Crystal record: Y2Se3 (Pnma)

The starting structure is that of Sb2S3 (Pnma), with S replaced by Se and Sb replaced by Y.

How was it computed?
The geometry is from rev-vdW-DF2 (VASP, 450 eV cutoff) under symmetry constraints. Single-point runs followed with the hybrid HSE06@PBE (GPAW).

Computing times, on virtual CPUs of a shared server
Method | k-points | One run
rev-vdW-DF2 (VASP) | 2×5×2 | not given
HSE06@PBE (GPAW) | 1×3×1 | 69 s on 4 CPUs
One run is the wall time to compute the 20-atom cell from scratch, at fixed geometry with those k-points, plus any analysis of its bands, orbitals and charges, which differs between methods.

Where are the atoms?
data_Y2Se3
_symmetry_space_group_name_H-M 'Pnma'
_symmetry_Int_Tables_number 62
_cell_length_a 11.104
_cell_length_b 4.005
_cell_length_c 10.892
_cell_angle_alpha 90
_cell_angle_beta 90
_cell_angle_gamma 90
loop_
_atom_site_label
_atom_site_fract_x
_atom_site_fract_y
_atom_site_fract_z
Se1 0.1188 0.25 0.9439
Se2 0.0445 0.75 0.3752
Se3 0.2736 0.25 0.1972
Y1 0.1946 0.25 0.5008
Y2 0.0136 0.25 0.1879

What does the calculation predict?
Property | Method and value
Band gap (eV) | rev-vdW-DF2 gives 0.35, HSE06@PBE gives 1.16
Formation energy (eV/atom) | rev-vdW-DF2 gives −1.954
Volume per atom (Å³) | rev-vdW-DF2 gives 24.22
Harmonic-mean electron mass (m_e) | rev-vdW-DF2 gives 0.416
Harmonic-mean hole mass (m_e) | rev-vdW-DF2 gives 0.47

In rev-vdW-DF2 the gap is direct; the valence edge is mainly Se p; the conduction edge is mainly Y d.